Relaxed structures: Ag3Sb

Hydrostatic pressure was applied to Ag3Sb. The atoms and the lattice relaxed at each pressure.

Ag3Sb (Pm-3m), at 5 GPa, relaxed in PBEsol (Quantum ESPRESSO):
{"group": "Pm-3m", "cell": {"a": 4.144}, "sites": [["Ag", "3c", 0, 0.5, 0.5], ["Sb", "1a", 0, 0, 0]]}

Ag3Sb (Pm-3m), at 10 GPa, relaxed in PBEsol (Quantum ESPRESSO):
{"group": "Pm-3m", "cell": {"a": 4.095}, "sites": [["Ag", "3c", 0, 0.5, 0.5], ["Sb", "1a", 0, 0, 0]]}

Ag3Sb (Pm-3m), at 15 GPa, relaxed in PBEsol (Quantum ESPRESSO):
{"group": "Pm-3m", "cell": {"a": 4.054}, "sites": [["Ag", "3c", 0, 0.5, 0.5], ["Sb", "1a", 0, 0, 0]]}

Ag3Sb (Pm-3m), at 20 GPa, relaxed in PBEsol (Quantum ESPRESSO):
{"group": "Pm-3m", "cell": {"a": 4.018}, "sites": [["Ag", "3c", 0, 0.5, 0.5], ["Sb", "1a", 0, 0, 0]]}
